Relaxed structures: CsInCl2

Shear strain was applied to CsInCl2 between [100] and [001]. The strain is the decrease of the right angle between them, in hundredths of a radian. Only the atoms relaxed in the strained cells.

CsInCl2 (Cmcm), +1.5% shear strain between [100] and [001], relaxed in PBE (VASP):
{"group": "C2/c", "cell": {"a": 4.421, "b": 22.111, "c": 6.202, "beta": 90.86}, "sites": [["Cl", "4e", 0, 0.0617, 0.75], ["Cl", "4e", 0, 0.1947, 0.25], ["Cs", "4e", 0, 0.4319, 0.75], ["In", "4e", 0, 0.1978, 0.75]]}

CsInCl2 (Cmcm), +3% shear strain between [100] and [001], relaxed in PBE (VASP):
{"group": "C2/c", "cell": {"a": 4.421, "b": 22.111, "c": 6.202, "beta": 91.72}, "sites": [["Cl", "4e", 0, 0.0617, 0.75], ["Cl", "4e", 0, 0.1946, 0.25], ["Cs", "4e", 0, 0.4319, 0.75], ["In", "4e", 0, 0.1978, 0.75]]}

CsInCl2 (Cmcm), +4.5% shear strain between [100] and [001], relaxed in PBE (VASP):
{"group": "C2/c", "cell": {"a": 4.422, "b": 22.111, "c": 6.203, "beta": 92.58}, "sites": [["Cl", "4e", 0, 0.0617, 0.75], ["Cl", "4e", 0, 0.1946, 0.25], ["Cs", "4e", 0, 0.4319, 0.75], ["In", "4e", 0, 0.1978, 0.75]]}
